Computed properties of In3AlGaN2As3 (Cm)

In3AlGaN2As3 was derived from In3Al2N2As3 (Cm; itself made from InAs by substitution) by replacing 50% of the Al by Ga in an ordered pattern.

Structure relaxed by PBE in our DFT code. Relaxed separately: the machine-learned potential MACE-MPA-0.

Computing times, on virtual CPUs of a shared Intel Xeon (Granite Rapids) server
Method | k-points | One run
PBE (our DFT code) | 6×5×6 | 4 min on 1 CPU
LAK (VASP) | 6×5×6 | not given
HSE03 (our DFT code) | 4×3×4 | 5.6 min on 2 CPUs
MACE-MPA-0 | n/a | under 1 s on 1 CPU
One run is the wall time to compute the 10-atom cell from scratch, at fixed geometry with those k-points, plus any analysis of its bands, orbitals and charges, which differs between methods.

data_In3AlGaN2As3
_symmetry_space_group_name_H-M 'Cm'
_symmetry_Int_Tables_number 8
_cell_length_a 20.29
_cell_length_b 3.886
_cell_length_c 5.465
_cell_angle_alpha 90
_cell_angle_beta 105.28
_cell_angle_gamma 90
loop_
_atom_site_label
_atom_site_fract_x
_atom_site_fract_y
_atom_site_fract_z
N1 0.3826 0 0.3638
N2 0.2179 0 0.23
Ga1 0.8923 0 0.1883
Al1 0.3021 0 0.4845
As1 0.9963 0 0.0315
As2 0.8066 0 0.7688
As3 0.5981 0 0.6306
In1 0.4715 0 0.6967
In2 0.7095 0 0.0065
In3 0.1231 0 0.3493

Al has 2 As at 2.47 and 2 N at 1.90 to 1.92 Å; Ga has 2 As at 2.48 to 2.49 and 2 N at 2.20 Å.

Formation energy (eV/atom): PBE gives −0.140, MACE-MPA-0 gives −0.208
Volume per atom (Å³): PBE gives 20.78, MACE-MPA-0 gives 20.61
Bulk modulus (GPa): MACE-MPA-0 gives 72

It has no band gap in PBE.

At 0 K, PBE finds no imaginary vibration at the zone centre. Its PBE energy of mixing from In3Al2N2As3 and In3Ga2N2As3 in the Cm structure is −15 meV/atom.